Relaxed structures: Mg2CdZn3O6

In Mg2CdZn3O6, every O atom was replaced by S or Se. Each began in the structure of Mg2CdZn3O6, and the atoms and the lattice relaxed within its symmetry.

Mg2CdZn3O6 (P3m1), relaxed in HSE06 (our DFT code):
{"group": "P3m1", "cell": {"a": 3.052, "c": 15.053}, "sites": [["Cd", "1a", 0, 0, 0.6659], ["Mg", "1b", "1/3", "2/3", 0.0054], ["Mg", "1b", "1/3", "2/3", 0.4893], ["O", "1a", 0, 0, 0.4109], ["O", "1a", 0, 0, 0.9271], ["O", "1b", "1/3", "2/3", 0.2473], ["O", "1b", "1/3", "2/3", 0.7648], ["O", "1c", "2/3", "1/3", 0.0837], ["O", "1c", "2/3", "1/3", 0.5664], ["Zn", "1a", 0, 0, 0.1659], ["Zn", "1c", "2/3", "1/3", 0.3287], ["Zn", "1c", "2/3", "1/3", 0.8447]]}

Mg2CdZn3O6 (P3m1), relaxed in LDA (VASP):
{"group": "P3m1", "cell": {"a": 3.019, "c": 14.893}, "sites": [["Cd", "1a", 0, 0, 0.6659], ["Mg", "1b", "1/3", "2/3", 0.0059], ["Mg", "1b", "1/3", "2/3", 0.4883], ["O", "1a", 0, 0, 0.4101], ["O", "1a", 0, 0, 0.9279], ["O", "1b", "1/3", "2/3", 0.247], ["O", "1b", "1/3", "2/3", 0.7667], ["O", "1c", "2/3", "1/3", 0.0839], ["O", "1c", "2/3", "1/3", 0.5646], ["Zn", "1a", 0, 0, 0.1658], ["Zn", "1c", "2/3", "1/3", 0.3282], ["Zn", "1c", "2/3", "1/3", 0.8457]]}

Mg2CdZn3O6 (P3m1), relaxed in N12 (VASP):
{"group": "P3m1", "cell": {"a": 3.033, "c": 15.017}, "sites": [["Cd", "1a", 0, 0, 0.6655], ["Mg", "1b", "1/3", "2/3", 0.0058], ["Mg", "1b", "1/3", "2/3", 0.4885], ["O", "1a", 0, 0, 0.411], ["O", "1a", 0, 0, 0.9285], ["O", "1b", "1/3", "2/3", 0.2472], ["O", "1b", "1/3", "2/3", 0.7665], ["O", "1c", "2/3", "1/3", 0.0832], ["O", "1c", "2/3", "1/3", 0.5639], ["Zn", "1a", 0, 0, 0.1658], ["Zn", "1c", "2/3", "1/3", 0.3285], ["Zn", "1c", "2/3", "1/3", 0.8456]]}

Mg2CdZn3S6 (P3m1), unstable to distortion according to a learned potential, relaxed in HSE06 (our DFT code):
{"group": "P3m1", "cell": {"a": 3.663, "c": 17.975}, "sites": [["Cd", "1a", 0, 0, 0.6677], ["Mg", "1b", "1/3", "2/3", 0.0036], ["Mg", "1b", "1/3", "2/3", 0.493], ["S", "1a", 0, 0, 0.4086], ["S", "1a", 0, 0, 0.9195], ["S", "1b", "1/3", "2/3", 0.2482], ["S", "1b", "1/3", "2/3", 0.7605], ["S", "1c", "2/3", "1/3", 0.0877], ["S", "1c", "2/3", "1/3", 0.5755], ["Zn", "1a", 0, 0, 0.1674], ["Zn", "1c", "2/3", "1/3", 0.329], ["Zn", "1c", "2/3", "1/3", 0.8395]]}

Mg2CdZn3S6 (P3m1), unstable to distortion according to a learned potential, relaxed in LDA (VASP):
{"group": "P3m1", "cell": {"a": 3.601, "c": 17.678}, "sites": [["Cd", "1a", 0, 0, 0.6681], ["Mg", "1b", "1/3", "2/3", 0.0039], ["Mg", "1b", "1/3", "2/3", 0.4925], ["S", "1a", 0, 0, 0.407], ["S", "1a", 0, 0, 0.9187], ["S", "1b", "1/3", "2/3", 0.2479], ["S", "1b", "1/3", "2/3", 0.7614], ["S", "1c", "2/3", "1/3", 0.0889], ["S", "1c", "2/3", "1/3", 0.5757], ["Zn", "1a", 0, 0, 0.1677], ["Zn", "1c", "2/3", "1/3", 0.3284], ["Zn", "1c", "2/3", "1/3", 0.8397]]}

Mg2CdZn3S6 (P3m1), unstable to distortion according to a learned potential, relaxed in N12 (VASP):
{"group": "P3m1", "cell": {"a": 3.615, "c": 17.758}, "sites": [["Cd", "1a", 0, 0, 0.6678], ["Mg", "1b", "1/3", "2/3", 0.0039], ["Mg", "1b", "1/3", "2/3", 0.4923], ["S", "1a", 0, 0, 0.408], ["S", "1a", 0, 0, 0.9199], ["S", "1b", "1/3", "2/3", 0.248], ["S", "1b", "1/3", "2/3", 0.7616], ["S", "1c", "2/3", "1/3", 0.088], ["S", "1c", "2/3", "1/3", 0.5746], ["Zn", "1a", 0, 0, 0.1675], ["Zn", "1c", "2/3", "1/3", 0.3285], ["Zn", "1c", "2/3", "1/3", 0.84]]}

Mg2CdZn3Se6 (P3m1), unstable to distortion according to a learned potential, relaxed in HSE06 (our DFT code):
{"group": "P3m1", "cell": {"a": 3.843, "c": 18.869}, "sites": [["Cd", "1a", 0, 0, 0.6678], ["Mg", "1b", "1/3", "2/3", 0.0032], ["Mg", "1b", "1/3", "2/3", 0.4938], ["Se", "1a", 0, 0, 0.4087], ["Se", "1a", 0, 0, 0.9183], ["Se", "1b", "1/3", "2/3", 0.2483], ["Se", "1b", "1/3", "2/3", 0.7597], ["Se", "1c", "2/3", "1/3", 0.088], ["Se", "1c", "2/3", "1/3", 0.5768], ["Zn", "1a", 0, 0, 0.1675], ["Zn", "1c", "2/3", "1/3", 0.3293], ["Zn", "1c", "2/3", "1/3", 0.8386]]}

Mg2CdZn3Se6 (P3m1), unstable to distortion according to a learned potential, relaxed in PBEsol (our DFT code):
{"group": "P3m1", "cell": {"a": 3.81, "c": 18.731}, "sites": [["Cd", "1a", 0, 0, 0.6682], ["Mg", "1b", "1/3", "2/3", 0.0034], ["Mg", "1b", "1/3", "2/3", 0.4935], ["Se", "1a", 0, 0, 0.4073], ["Se", "1a", 0, 0, 0.9173], ["Se", "1b", "1/3", "2/3", 0.2482], ["Se", "1b", "1/3", "2/3", 0.7601], ["Se", "1c", "2/3", "1/3", 0.0892], ["Se", "1c", "2/3", "1/3", 0.5775], ["Zn", "1a", 0, 0, 0.1679], ["Zn", "1c", "2/3", "1/3", 0.3288], ["Zn", "1c", "2/3", "1/3", 0.8385]]}

Mg2CdZn3Se6 (P3m1), unstable to distortion according to a learned potential, relaxed in r2SCAN (our DFT code):
{"group": "P3m1", "cell": {"a": 3.839, "c": 18.857}, "sites": [["Cd", "1a", 0, 0, 0.668], ["Mg", "1b", "1/3", "2/3", 0.0033], ["Mg", "1b", "1/3", "2/3", 0.4936], ["Se", "1a", 0, 0, 0.4082], ["Se", "1a", 0, 0, 0.9182], ["Se", "1b", "1/3", "2/3", 0.2483], ["Se", "1b", "1/3", "2/3", 0.76], ["Se", "1c", "2/3", "1/3", 0.0883], ["Se", "1c", "2/3", "1/3", 0.5768], ["Zn", "1a", 0, 0, 0.1677], ["Zn", "1c", "2/3", "1/3", 0.329], ["Zn", "1c", "2/3", "1/3", 0.8386]]}

Mg2CdZn3Se6 (P3m1), unstable to distortion according to a learned potential, relaxed in LDA (VASP):
{"group": "P3m1", "cell": {"a": 3.777, "c": 18.573}, "sites": [["Cd", "1a", 0, 0, 0.6682], ["Mg", "1b", "1/3", "2/3", 0.0036], ["Mg", "1b", "1/3", "2/3", 0.4934], ["Se", "1a", 0, 0, 0.4072], ["Se", "1a", 0, 0, 0.9174], ["Se", "1b", "1/3", "2/3", 0.2481], ["Se", "1b", "1/3", "2/3", 0.7603], ["Se", "1c", "2/3", "1/3", 0.0892], ["Se", "1c", "2/3", "1/3", 0.5771], ["Zn", "1a", 0, 0, 0.168], ["Zn", "1c", "2/3", "1/3", 0.3288], ["Zn", "1c", "2/3", "1/3", 0.8387]]}

Mg2CdZn3Se6 (P3m1), unstable to distortion according to a learned potential, relaxed in N12 (VASP):
{"group": "P3m1", "cell": {"a": 3.808, "c": 18.725}, "sites": [["Cd", "1a", 0, 0, 0.6678], ["Mg", "1b", "1/3", "2/3", 0.0039], ["Mg", "1b", "1/3", "2/3", 0.4928], ["Se", "1a", 0, 0, 0.4077], ["Se", "1a", 0, 0, 0.9187], ["Se", "1b", "1/3", "2/3", 0.2481], ["Se", "1b", "1/3", "2/3", 0.7609], ["Se", "1c", "2/3", "1/3", 0.0886], ["Se", "1c", "2/3", "1/3", 0.5759], ["Zn", "1a", 0, 0, 0.1677], ["Zn", "1c", "2/3", "1/3", 0.3287], ["Zn", "1c", "2/3", "1/3", 0.8392]]}
